Relaxed structures: Pd2Ni3

Films of Pd2Ni3 with (001) faces were cut to different thicknesses. Each has the bulk's composition, and bare surfaces. Indices refer to the conventional cell of the ordered crystal (C2/m). On the cubic axes of the simpler crystal in which Ni and Pd aren't told apart, (001) is of the type {311}. The in-plane lattice was held at the bulk's, and all atoms relaxed.

The (001) surface of Pd2Ni3 (C2/m), 5.5 Å film, spin-polarized, relaxed in PBE (VASP):
5
Lattice="2.6683 0 0 -1.3341 4.3817 0 0 0 17.2817" pbc="T T F"
Ni 1.334 1.273 6.672
Pd 1.334 3.646 7.406
Ni 0 1.702 8.641
Pd 0 4.14 9.876
Ni 1.334 2.132 10.61

The (001) surface of Pd2Ni3 (C2/m), 16.4 Å film, spin-polarized, relaxed in PBE (VASP):
15
Lattice="2.6683 0 0 -1.3341 4.3817 0 0 0 28.2313" pbc="T T F"
Ni 1.334 1.267 6.7
Pd 1.334 3.635 7.376
Ni 0 1.731 8.684
Pd 0 4.123 9.79
Ni 1.334 2.118 10.788
Ni 0 0.318 11.958
Pd 0 2.698 12.937
Ni 1.334 0.725 14.116
Pd 1.334 3.134 15.294
Ni 0 1.133 16.273
Ni 0 3.714 17.444
Pd 1.334 1.71 18.441
Ni 1.334 4.101 19.547
Pd 0 2.197 20.855
Ni 1.334 0.184 21.531
